Computed properties of TlIn4Cl2Br3 (C2/m)

TlIn4Cl2Br3 was built from Tl5Cl2Br3 (C2/m) by replacing 80% of the Tl by In in an ordered pattern.

We optimised the atoms and lattice with plane-wave r2SCAN, keeping the symmetry. We then ran the hybrid HSE06 on the result. For comparison we relaxed it with PBEsol.

Computing times, on virtual CPUs of a shared AMD EPYC server
Method | k-points | One run
r2SCAN | 6×6×6 | 2.9 min on 1 CPU
PBEsol | 6×6×6 | 1.8 min on 1 CPU
r2SCAN+rVV10 | 6×6×6 | 66 s on 2 CPUs
HSE06 | 3×3×3 | 69 s on 2 CPUs
One run is the wall time to compute the 10-atom cell from scratch, at fixed geometry with those k-points, plus any analysis of its bands, orbitals and charges, which differs between methods.

A machine-learned potential finds that this structure, once disturbed, distorts and gains at least 9 meV per atom. Spin-orbit coupling is left out of the properties listed below, though the crystal holds Tl. The formation energy's elemental references include the Br2 molecule.

Property | r2SCAN | HSE06 | PBEsol
Band gap (eV) | 1.62 | 1.98 | 1.04
Formation energy (eV/atom) | −0.894 | n/a | −0.751
Volume per atom (Å³) | 34.88 | n/a | 32.96
Bulk modulus (GPa) | n/a | n/a | 21
Mean electronic permittivity | 5.35 | n/a | n/a

In r2SCAN the gap is direct; the valence edge is mainly In s and Br p; the conduction edge is mainly In p.

At 0 K, r2SCAN finds no imaginary vibration at the zone centre, though the machine-learned potential PET-MAD-S 1.6 finds it unstable, with imaginary vibration in a supercell of 40 atoms (down to 58i cm⁻¹).

data_TlIn4Cl2Br3
_symmetry_space_group_name_H-M 'C2/m'
_symmetry_Int_Tables_number 12
_cell_length_a 15.407
_cell_length_b 4.634
_cell_length_c 11.203
_cell_angle_alpha 90
_cell_angle_beta 119.29
_cell_angle_gamma 90
loop_
_atom_site_label
_atom_site_fract_x
_atom_site_fract_y
_atom_site_fract_z
Cl1 0.4024 0 0.0947
Br1 0 0 0.5
Br2 0.2104 0 0.3019
Tl1 0 0 0
In1 0.8018 0 0.1872
In2 0.5964 0 0.3908